Relaxed structures: SrMgZn

In SrMgZn, one Zn atom in 12 was replaced by Al, Cu or Cd. All runs used one cell of 36 atoms, in which the atoms and the lattice relaxed.

SrMgZn (P-6m2), relaxed in r2SCAN:
{"group": "P-6m2", "cell": {"a": 4.844, "c": 4.326}, "sites": [["Mg", "1d", "1/3", "2/3", 0.5], ["Sr", "1a", 0, 0, 0], ["Zn", "1f", "2/3", "1/3", 0.5]]}

SrMgZn (P-6m2), relaxed in r2SCAN+D3(BJ):
{"group": "P-6m2", "cell": {"a": 4.817, "c": 4.266}, "sites": [["Mg", "1d", "1/3", "2/3", 0.5], ["Sr", "1a", 0, 0, 0], ["Zn", "1f", "2/3", "1/3", 0.5]]}

SrMgZn (P-6m2), relaxed in HISS:
{"group": "P-6m2", "cell": {"a": 4.911, "c": 4.335}, "sites": [["Mg", "1f", "2/3", "1/3", 0.5], ["Sr", "1a", 0, 0, 0], ["Zn", "1d", "1/3", "2/3", 0.5]]}

SrMgZn (P-6m2), relaxed in HSE06:
{"group": "P-6m2", "cell": {"a": 4.908, "c": 4.329}, "sites": [["Mg", "1d", "1/3", "2/3", 0.5], ["Sr", "1a", 0, 0, 0], ["Zn", "1f", "2/3", "1/3", 0.5]]}

Al substituting for Zn in SrMgZn (P-6m2), 1 in 12, relaxed in r2SCAN:
{"group": "P-6m2", "cell": {"a": 9.727, "c": 12.886}, "sites": [["Al", "1a", 0, 0, 0], ["Mg", "1c", "1/3", "2/3", 0], ["Mg", "2h", "1/3", "2/3", 0.3353], ["Mg", "3j", 0.3346, 0.1673, 0], ["Mg", "6n", 0.3339, 0.167, 0.3328], ["Sr", "1f", "2/3", "1/3", 0.5], ["Sr", "2i", "2/3", "1/3", 0.1662], ["Sr", "3k", 0.1657, 0.3314, 0.5], ["Sr", "6n", 0.1675, 0.335, 0.1664], ["Zn", "2g", 0, 0, 0.3281], ["Zn", "3j", 0.5006, 0.0012, 0], ["Zn", "6n", 0.5, 0, 0.3337]]}

Al substituting for Zn in SrMgZn (P-6m2), 1 in 12, relaxed in PBEsol:
{"group": "P-6m2", "cell": {"a": 9.672, "c": 12.503}, "sites": [["Al", "1a", 0, 0, 0], ["Mg", "1c", "1/3", "2/3", 0], ["Mg", "2h", "1/3", "2/3", 0.3378], ["Mg", "3j", 0.3349, 0.1675, 0], ["Mg", "6n", 0.3338, 0.1669, 0.3314], ["Sr", "1f", "2/3", "1/3", 0.5], ["Sr", "2i", "2/3", "1/3", 0.1661], ["Sr", "3k", 0.1643, 0.3285, 0.5], ["Sr", "6n", 0.1683, 0.3366, 0.1663], ["Zn", "2g", 0, 0, 0.3233], ["Zn", "3j", 0.5005, 0.001, 0], ["Zn", "6n", 0.5, 0, 0.3343]]}

Al substituting for Zn in SrMgZn (P-6m2), 1 in 12, relaxed in r2SCAN+D3(BJ):
{"group": "P-6m2", "cell": {"a": 9.676, "c": 12.7}, "sites": [["Al", "1a", 0, 0, 0], ["Mg", "1c", "1/3", "2/3", 0], ["Mg", "2h", "1/3", "2/3", 0.3351], ["Mg", "3j", 0.3346, 0.1673, 0], ["Mg", "6n", 0.3338, 0.1669, 0.3327], ["Sr", "1f", "2/3", "1/3", 0.5], ["Sr", "2i", "2/3", "1/3", 0.1662], ["Sr", "3k", 0.1657, 0.3314, 0.5], ["Sr", "6n", 0.1676, 0.3352, 0.1663], ["Zn", "2g", 0, 0, 0.3274], ["Zn", "3j", 0.5006, 0.0011, 0], ["Zn", "6n", 0.5, 0, 0.3336]]}

Al substituting for Zn in SrMgZn (P-6m2), 1 in 12, relaxed in HISS:
{"group": "P-6m2", "cell": {"a": 9.872, "c": 12.839}, "sites": [["Al", "1a", 0, 0, 0], ["Mg", "1c", "1/3", "2/3", 0], ["Mg", "2h", "1/3", "2/3", 0.3309], ["Mg", "3j", 0.3316, 0.1658, 0], ["Mg", "6n", 0.334, 0.167, 0.3329], ["Sr", "1f", "2/3", "1/3", 0.5], ["Sr", "2i", "2/3", "1/3", 0.1644], ["Sr", "3k", 0.1668, 0.3336, 0.5], ["Sr", "6n", 0.1663, 0.3325, 0.1647], ["Zn", "2g", 0, 0, 0.3281], ["Zn", "3j", 0.501, 0.002, 0], ["Zn", "6n", 0.5, 0, 0.3324]]}

Al substituting for Zn in SrMgZn (P-6m2), 1 in 12, relaxed in HSE06:
{"group": "P-6m2", "cell": {"a": 9.859, "c": 12.845}, "sites": [["Al", "1a", 0, 0, 0], ["Mg", "1c", "1/3", "2/3", 0], ["Mg", "2h", "1/3", "2/3", 0.3313], ["Mg", "3j", 0.332, 0.166, 0], ["Mg", "6n", 0.334, 0.167, 0.3332], ["Sr", "1f", "2/3", "1/3", 0.5], ["Sr", "2i", "2/3", "1/3", 0.1649], ["Sr", "3k", 0.1668, 0.3337, 0.5], ["Sr", "6n", 0.1663, 0.3326, 0.1651], ["Zn", "2g", 0, 0, 0.3285], ["Zn", "3j", 0.5009, 0.0017, 0], ["Zn", "6n", 0.5, 0, 0.3326]]}

Cu substituting for Zn in SrMgZn (P-6m2), 1 in 12, relaxed in r2SCAN:
{"group": "P-6m2", "cell": {"a": 9.679, "c": 12.82}, "sites": [["Cu", "1a", 0, 0, 0], ["Mg", "1c", "1/3", "2/3", 0], ["Mg", "2h", "1/3", "2/3", 0.3034], ["Mg", "3j", 0.335, 0.1675, 0], ["Mg", "6n", 0.3269, 0.1635, 0.3477], ["Sr", "1f", "2/3", "1/3", 0.5], ["Sr", "2i", "2/3", "1/3", 0.1717], ["Sr", "3k", 0.1841, 0.3682, 0.5], ["Sr", "6n", 0.1581, 0.3161, 0.1653], ["Zn", "2g", 0, 0, 0.3893], ["Zn", "3j", 0.002, 0.501, 0], ["Zn", "6n", 0.5003, 0.0006, 0.3273]]}

Cu substituting for Zn in SrMgZn (P-6m2), 1 in 12, relaxed in PBEsol:
{"group": "P-6m2", "cell": {"a": 9.632, "c": 12.39}, "sites": [["Cu", "1a", 0, 0, 0], ["Mg", "1c", "1/3", "2/3", 0], ["Mg", "2h", "1/3", "2/3", 0.2954], ["Mg", "3j", 0.3359, 0.168, 0], ["Mg", "6n", 0.327, 0.1635, 0.3497], ["Sr", "1f", "2/3", "1/3", 0.5], ["Sr", "2i", "2/3", "1/3", 0.1716], ["Sr", "3k", 0.1865, 0.3731, 0.5], ["Sr", "6n", 0.1556, 0.3112, 0.1657], ["Zn", "2g", 0, 0, 0.3908], ["Zn", "3j", 0.0026, 0.5013, 0], ["Zn", "6n", 0.5003, 0.0006, 0.3242]]}

Cu substituting for Zn in SrMgZn (P-6m2), 1 in 12, relaxed in r2SCAN+D3(BJ):
{"group": "P-6m2", "cell": {"a": 9.637, "c": 12.565}, "sites": [["Cu", "1a", 0, 0, 0], ["Mg", "1c", "1/3", "2/3", 0], ["Mg", "2h", "1/3", "2/3", 0.2981], ["Mg", "3j", 0.3369, 0.1684, 0], ["Mg", "6n", 0.3266, 0.1633, 0.3495], ["Sr", "1f", "2/3", "1/3", 0.5], ["Sr", "2i", "2/3", "1/3", 0.1723], ["Sr", "3k", 0.1859, 0.3718, 0.5], ["Sr", "6n", 0.1566, 0.3132, 0.1657], ["Zn", "2g", 0, 0, 0.3904], ["Zn", "3j", 0.0026, 0.5013, 0], ["Zn", "6n", 0.5003, 0.0007, 0.3259]]}

Cu substituting for Zn in SrMgZn (P-6m2), 1 in 12, relaxed in HISS:
{"group": "P-6m2", "cell": {"a": 9.831, "c": 12.798}, "sites": [["Cu", "1a", 0, 0, 0], ["Mg", "1c", "1/3", "2/3", 0], ["Mg", "2h", "1/3", "2/3", 0.3023], ["Mg", "3j", 0.3366, 0.1683, 0], ["Mg", "6n", 0.3271, 0.1635, 0.3484], ["Sr", "1f", "2/3", "1/3", 0.5], ["Sr", "2i", "2/3", "1/3", 0.172], ["Sr", "3k", 0.1844, 0.3687, 0.5], ["Sr", "6n", 0.1578, 0.3156, 0.1658], ["Zn", "2g", 0, 0, 0.3887], ["Zn", "3j", 0.0025, 0.5013, 0], ["Zn", "6n", 0.5003, 0.0006, 0.3262]]}

Cu substituting for Zn in SrMgZn (P-6m2), 1 in 12, relaxed in HSE06:
{"group": "P-6m2", "cell": {"a": 9.814, "c": 12.818}, "sites": [["Cu", "1a", 0, 0, 0], ["Mg", "1c", "1/3", "2/3", 0], ["Mg", "2h", "1/3", "2/3", 0.3025], ["Mg", "3j", 0.3354, 0.1677, 0], ["Mg", "6n", 0.3276, 0.1638, 0.3477], ["Sr", "1f", "2/3", "1/3", 0.5], ["Sr", "2i", "2/3", "1/3", 0.1712], ["Sr", "3k", 0.1839, 0.3679, 0.5], ["Sr", "6n", 0.1575, 0.3151, 0.1657], ["Zn", "2g", 0, 0, 0.3858], ["Zn", "3j", 0.0025, 0.5012, 0], ["Zn", "6n", 0.5003, 0.0006, 0.326]]}

Cd substituting for Zn in SrMgZn (P-6m2), 1 in 12, relaxed in r2SCAN:
{"group": "P-6m2", "cell": {"a": 9.724, "c": 12.972}, "sites": [["Cd", "1a", 0, 0, 0], ["Mg", "1c", "1/3", "2/3", 0], ["Mg", "2h", "1/3", "2/3", 0.3399], ["Mg", "3j", 0.3421, 0.1711, 0], ["Mg", "6n", 0.333, 0.1665, 0.3324], ["Sr", "1f", "2/3", "1/3", 0.5], ["Sr", "2i", "2/3", "1/3", 0.169], ["Sr", "3k", 0.1644, 0.3289, 0.5], ["Sr", "6n", 0.1691, 0.3383, 0.1677], ["Zn", "2g", 0, 0, 0.3306], ["Zn", "3j", 0.0014, 0.5007, 0], ["Zn", "6n", 0, 0.5, 0.3353]]}

Cd substituting for Zn in SrMgZn (P-6m2), 1 in 12, relaxed in PBEsol:
{"group": "P-6m2", "cell": {"a": 9.663, "c": 12.609}, "sites": [["Cd", "1a", 0, 0, 0], ["Mg", "1c", "1/3", "2/3", 0], ["Mg", "2h", "1/3", "2/3", 0.3447], ["Mg", "3j", 0.3406, 0.1703, 0], ["Mg", "6n", 0.3334, 0.1667, 0.3309], ["Sr", "1f", "2/3", "1/3", 0.5], ["Sr", "2i", "2/3", "1/3", 0.1682], ["Sr", "3k", 0.1623, 0.3246, 0.5], ["Sr", "6n", 0.1702, 0.3405, 0.168], ["Zn", "2g", 0, 0, 0.3267], ["Zn", "3j", 0.001, 0.5005, 0], ["Zn", "6n", 0.0002, 0.5001, 0.3366]]}

Cd substituting for Zn in SrMgZn (P-6m2), 1 in 12, relaxed in r2SCAN+D3(BJ):
{"group": "P-6m2", "cell": {"a": 9.67, "c": 12.785}, "sites": [["Cd", "1a", 0, 0, 0], ["Mg", "1c", "1/3", "2/3", 0], ["Mg", "2h", "1/3", "2/3", 0.3421], ["Mg", "3j", 0.3418, 0.1709, 0], ["Mg", "6n", 0.3331, 0.1666, 0.3317], ["Sr", "1f", "2/3", "1/3", 0.5], ["Sr", "2i", "2/3", "1/3", 0.1687], ["Sr", "3k", 0.1635, 0.327, 0.5], ["Sr", "6n", 0.1696, 0.3392, 0.1679], ["Zn", "2g", 0, 0, 0.3292], ["Zn", "3j", 0.0012, 0.5006, 0], ["Zn", "6n", 0.0001, 0.5, 0.3358]]}

Cd substituting for Zn in SrMgZn (P-6m2), 1 in 12, relaxed in HISS:
{"group": "P-6m2", "cell": {"a": 9.855, "c": 12.998}, "sites": [["Cd", "1a", 0, 0, 0], ["Mg", "1c", "1/3", "2/3", 0], ["Mg", "2h", "1/3", "2/3", 0.3405], ["Mg", "3j", 0.3408, 0.1704, 0], ["Mg", "6n", 0.3331, 0.1666, 0.3321], ["Sr", "1f", "2/3", "1/3", 0.5], ["Sr", "2i", "2/3", "1/3", 0.1683], ["Sr", "3k", 0.1641, 0.3282, 0.5], ["Sr", "6n", 0.1692, 0.3384, 0.1677], ["Zn", "2g", 0, 0, 0.33], ["Zn", "3j", 0.0012, 0.5006, 0], ["Zn", "6n", 0.5, 0.0001, 0.3354]]}

Cd substituting for Zn in SrMgZn (P-6m2), 1 in 12, relaxed in HSE06:
{"group": "P-6m2", "cell": {"a": 9.849, "c": 12.981}, "sites": [["Cd", "1a", 0, 0, 0], ["Mg", "1c", "1/3", "2/3", 0], ["Mg", "2h", "1/3", "2/3", 0.3407], ["Mg", "3j", 0.3406, 0.1703, 0], ["Mg", "6n", 0.3332, 0.1666, 0.332], ["Sr", "1f", "2/3", "1/3", 0.5], ["Sr", "2i", "2/3", "1/3", 0.1682], ["Sr", "3k", 0.164, 0.328, 0.5], ["Sr", "6n", 0.1693, 0.3385, 0.1677], ["Zn", "2g", 0, 0, 0.3297], ["Zn", "3j", 0.0012, 0.5006, 0], ["Zn", "6n", 0.5, 0, 0.3354]]}
